Relaxed structures: PdAgSn4

In PdAgSn4, one Sn atom in 16 was replaced by Ge, In or Pb. All runs used one cell of 24 atoms, in which the atoms and the lattice relaxed.

PdAgSn4 (P4/mmm), relaxed in HSE06:
{"group": "P4/mmm", "cell": {"a": 4.652, "c": 6.687}, "sites": [["Ag", "1d", 0.5, 0.5, 0.5], ["Pd", "1a", 0, 0, 0], ["Sn", "4i", 0, 0.5, 0.239]]}

Ge substituting for Sn in PdAgSn4 (P4/mmm), 1 in 16, relaxed in r2SCAN:
24
Lattice="4.6211 4.6417 6.6555 -4.6211 4.6417 -6.6555 -4.6211 4.6417 6.6555" pbc="T T T"
Sn -2.321 4.652 -1.607
Sn -4.621 6.962 -1.549
Pd 0 0 -0.001
Pd 0 4.641 -0.001
Ge 0 2.321 1.496
Sn -2.277 4.616 1.602
Sn -4.621 6.962 1.598
Sn 0 6.962 1.602
Sn -6.966 9.309 1.602
Sn -2.277 9.309 1.602
Ag -2.194 2.321 3.289
Ag 2.194 2.321 3.289
Ag -6.909 6.962 3.33
Ag -2.333 6.962 3.33
Sn -2.3 4.632 5.048
Sn 2.3 4.632 5.048
Sn -2.3 9.293 5.048
Sn -4.621 11.604 5.015
Sn -4.621 6.962 5.12
Sn 0 6.962 5.066
Pd 0 4.666 6.686
Pd 0 9.259 6.686
Sn 0 6.962 8.309
Sn -2.345 9.258 8.257

Ge substituting for Sn in PdAgSn4 (P4/mmm), 1 in 16, relaxed in PBEsol:
24
Lattice="4.6115 4.6061 6.5757 -4.6115 4.6061 -6.5757 -4.6115 4.6061 6.5757" pbc="T T T"
Sn -2.309 4.613 -1.587
Sn -4.611 6.909 -1.576
Pd 0 0.018 0.012
Pd 0 4.589 0.012
Ge 0 2.303 1.525
Sn -2.277 4.58 1.585
Sn -4.611 6.909 1.588
Sn 0 6.909 1.591
Sn -6.946 9.238 1.585
Sn -2.277 9.238 1.585
Ag -2.223 2.303 3.255
Ag 2.223 2.303 3.255
Ag -6.901 6.909 3.287
Ag -2.322 6.909 3.287
Sn -2.302 4.599 4.989
Sn 2.302 4.599 4.989
Sn -4.611 6.909 5.036
Sn 0 6.909 4.991
Sn -2.302 9.219 4.989
Sn -4.611 11.515 4.963
Pd 0 4.62 6.594
Pd 0 9.199 6.594
Sn 0 6.909 8.199
Sn -2.334 9.186 8.161

Ge substituting for Sn in PdAgSn4 (P4/mmm), 1 in 16, relaxed in HSE06:
24
Lattice="4.6155 4.6422 6.6705 -4.6155 4.6422 -6.6705 -4.6155 4.6422 6.6705" pbc="T T T"
Sn -2.317 4.652 -1.606
Sn -4.616 6.963 -1.538
Ge 0 2.321 1.49
Sn -2.274 4.618 1.6
Sn -4.616 6.963 1.587
Sn 0 6.963 1.604
Sn -6.957 9.309 1.6
Sn -2.274 9.309 1.6
Ag -2.188 2.321 3.299
Ag 2.188 2.321 3.299
Ag -6.892 6.963 3.337
Ag -2.339 6.963 3.337
Sn -4.616 11.605 5.027
Sn -2.298 4.632 5.064
Sn 2.298 4.632 5.064
Sn 0 6.963 5.079
Sn -2.298 9.295 5.064
Sn -4.616 6.963 5.151
Pd 0 4.673 6.699
Pd -4.616 9.295 6.668
Pd 0 9.253 6.699
Pd -4.616 13.916 6.668
Sn 0 6.963 8.325
Sn -2.341 9.26 8.27

In substituting for Sn in PdAgSn4 (P4/mmm), 1 in 16, relaxed in r2SCAN:
24
Lattice="4.6246 4.6693 6.6549 -4.6246 4.6693 -6.6549 -4.6246 4.6693 6.6549" pbc="T T T"
Sn -2.312 4.669 -1.607
Sn -4.625 7.004 -1.612
Pd -4.625 4.679 0.009
Pd -4.625 9.329 0.009
In 0 2.335 1.596
Sn -2.293 4.656 1.608
Sn -4.625 7.004 1.592
Sn 0 7.004 1.586
Sn -6.956 9.352 1.608
Sn -2.293 9.352 1.608
Ag -2.308 2.335 3.323
Ag 2.308 2.335 3.323
Ag -6.937 7.004 3.326
Ag -2.313 7.004 3.326
Sn -2.312 4.67 5.048
Sn 2.312 4.67 5.048
Sn -2.312 9.338 5.048
Sn -4.625 7.004 5.088
Sn 0 7.004 5.069
Sn -4.625 11.673 5.056
Pd -4.625 9.342 6.651
Sn 0 7.004 8.244
Sn -2.331 9.326 8.263
Pd 0 9.336 13.306

In substituting for Sn in PdAgSn4 (P4/mmm), 1 in 16, relaxed in PBEsol:
24
Lattice="4.5965 4.6471 6.5829 -4.5965 4.6471 -6.5829 -4.5965 4.6471 6.5829" pbc="T T T"
Sn -2.299 4.645 -1.598
Sn -4.597 6.971 -1.596
Pd -4.597 4.652 0.007
Pd -4.597 9.289 0.007
In 0 2.324 1.584
Sn -2.28 4.634 1.597
Sn -4.597 6.971 1.58
Sn 0 6.971 1.576
Sn -6.913 9.308 1.597
Sn -2.28 9.308 1.597
Ag -2.294 2.324 3.291
Ag 2.294 2.324 3.291
Ag -6.894 6.971 3.29
Ag -2.299 6.971 3.29
Sn -2.298 4.649 4.985
Sn 2.298 4.649 4.985
Sn -4.597 6.971 5.028
Sn 0 6.971 5.005
Sn -2.298 9.292 4.985
Sn -4.597 11.618 4.994
Pd -4.597 9.3 6.577
Pd -4.597 13.936 6.577
Sn 0 6.971 8.164
Sn -2.316 9.281 8.18

In substituting for Sn in PdAgSn4 (P4/mmm), 1 in 16, relaxed in HSE06:
24
Lattice="4.6203 4.673 6.6665 -4.6203 4.673 -6.6665 -4.6203 4.673 6.6665" pbc="T T T"
Sn -2.31 4.673 -1.605
Sn -4.62 7.009 -1.609
Pd -4.62 4.686 0.008
Pd -4.62 9.333 0.008
In 0 2.336 1.594
Sn -2.293 4.662 1.606
Sn -4.62 7.009 1.591
Sn 0 7.009 1.577
Sn -6.948 9.357 1.606
Sn -2.293 9.357 1.606
Ag -2.305 7.009 3.333
Ag 2.305 7.009 3.333
Sn -2.311 4.673 5.061
Sn 2.311 4.673 5.061
Sn -4.62 7.009 5.098
Sn 0 7.009 5.087
Sn -2.311 9.346 5.061
Sn -4.62 11.682 5.073
Pd -4.62 4.673 6.661
Pd -4.62 9.346 6.661
Sn 0 7.009 8.249
Sn -2.328 9.335 8.273
Ag -2.307 7.009 9.998
Ag 2.307 7.009 9.998

Pb substituting for Sn in PdAgSn4 (P4/mmm), 1 in 16, relaxed in r2SCAN:
24
Lattice="4.6911 4.6303 6.6978 -4.6911 4.6303 -6.6978 -4.6911 4.6303 6.6978" pbc="T T T"
Ag -2.342 2.315 -3.345
Sn -2.341 4.63 -1.593
Sn -4.691 6.945 -1.627
Pd -4.691 4.645 -0.011
Pd -4.691 9.246 -0.011
Sn -2.359 4.645 1.587
Sn -4.691 6.945 1.624
Sn 0 6.945 1.625
Sn -7.023 9.246 1.587
Sn -2.359 9.246 1.587
Pb 0 2.315 1.674
Ag -2.349 6.945 3.353
Ag -6.958 11.576 3.372
Ag -2.424 11.576 3.372
Sn -2.35 4.631 5.104
Sn 2.35 4.631 5.104
Sn -4.691 6.945 5.08
Sn 0 6.945 5.077
Sn -2.35 9.26 5.104
Sn -4.691 11.576 5.099
Pd -4.691 9.305 6.671
Pd -4.691 13.846 6.671
Sn 0 6.945 8.283
Sn -2.332 9.275 8.285

Pb substituting for Sn in PdAgSn4 (P4/mmm), 1 in 16, relaxed in PBEsol:
24
Lattice="4.6504 4.6287 6.6134 -4.6504 4.6287 -6.6134 -4.6504 4.6287 6.6134" pbc="T T T"
Ag -2.324 2.314 -3.305
Sn -2.324 4.626 -1.59
Sn -4.65 6.943 -1.596
Pd -4.65 4.635 -0.006
Pd -4.65 9.251 -0.007
Pb 0 2.314 1.639
Sn -2.335 4.64 1.585
Sn -4.65 6.943 1.602
Sn 0 6.943 1.602
Sn -6.966 9.246 1.585
Sn -2.335 9.246 1.585
Ag -2.326 6.943 3.308
Ag -6.913 11.572 3.333
Ag -2.387 11.572 3.333
Sn -2.326 4.631 5.023
Sn 2.326 4.631 5.023
Sn -4.65 6.943 5.013
Sn 0 6.943 5.013
Sn -2.326 9.255 5.023
Sn -4.65 11.572 5.028
Pd -4.65 9.3 6.584
Pd -4.65 13.844 6.584
Sn 0 6.943 8.191
Sn -2.316 9.269 8.198

Pb substituting for Sn in PdAgSn4 (P4/mmm), 1 in 16, relaxed in HSE06:
24
Lattice="4.6833 4.6307 6.7171 -4.6833 4.6307 -6.7171 -4.6833 4.6307 6.7171" pbc="T T T"
Sn -2.336 4.631 -1.592
Sn -4.683 6.946 -1.627
Pd -4.683 4.648 -0.013
Pd -4.683 9.244 -0.013
Sn -2.356 4.646 1.585
Sn -4.683 6.946 1.618
Sn 0 6.946 1.62
Sn -7.011 9.246 1.585
Sn -2.356 9.246 1.585
Pb 0 2.315 1.676
Ag -7.021 6.946 3.362
Ag -2.345 6.946 3.362
Ag -6.943 11.577 3.379
Ag -2.423 11.577 3.379
Sn -2.348 4.63 5.125
Sn 2.348 4.63 5.125
Sn -4.683 6.946 5.108
Sn 0 6.946 5.102
Sn -2.348 9.262 5.125
Sn -4.683 11.577 5.129
Pd -4.683 9.3 6.695
Pd -4.683 13.853 6.695
Sn 0 6.946 8.292
Sn -2.327 9.277 8.302
